Computed properties of CdInGaTe4 (P222)

CdInGaTe4 was built from CdIn2Se4 (P-42m) by replacing 50% of the In by Ga in an ordered pattern, then replacing Se by Te.

The geometry is from r2SCAN (VASP, 450 eV cutoff) under symmetry constraints. Single-point runs followed with the hybrid HSE06 (VASP). Values from PBEsol (VASP) follow a separate relaxation.

Computing times, on virtual CPUs of a shared Intel Xeon server
Method | k-points | One run
r2SCAN (VASP) | 5×4×4 | not given
r2SCAN (GPAW) | 5×4×4 | 4.7 min on 8 CPUs
PBEsol (VASP) | 5×4×4 | not given
r2SCAN+rVV10 (VASP) | 5×4×4 | not given
HSE06 (VASP) | 3×3×2 | not given
One run is the wall time to compute the 7-atom cell from scratch, at fixed geometry with those k-points, plus any analysis of its bands, orbitals and charges, which differs between methods.

Spin-orbit coupling is left out of the properties listed below, though the crystal holds Te.

The crystal is orthorhombic (P222). Its primitive cell in JSON:
{"lattice_angstrom": [[4.2597, 0.0, 4.2597], [4.4321, 0.0, -4.4321], [0.0, 6.4102, 0.0]], "species": ["Te", "Te", "Te", "Te", "Cd", "Ga", "In"], "fractional": [[0.7138, 0.2601, 0.7581], [0.2862, 0.2601, 0.2419], [0.2862, 0.7399, 0.7581], [0.7138, 0.7399, 0.2419], [0.0, 0.0, 0.0], [0.5, 0.0, 0.5], [0.0, 0.5, 0.5]]}

At 0 K, PBEsol finds no imaginary vibration at the zone centre.

Property | r2SCAN | HSE06 | PBEsol
Band gap (eV) | 1.00 | 1.33 | 0.59
Formation energy (eV/atom) | −0.476 | n/a | −0.308
Volume per atom (Å³) | 34.58 | n/a | 33.13
Bulk modulus (GPa) | n/a | n/a | 31
Harmonic-mean electron mass (m_e) | 0.139 | n/a | 0.104
Harmonic-mean hole mass (m_e) | 0.27 | n/a | 0.20

In r2SCAN the gap is direct; the valence edge is mainly Te p; the conduction edge is mainly In s, Te p and Te s.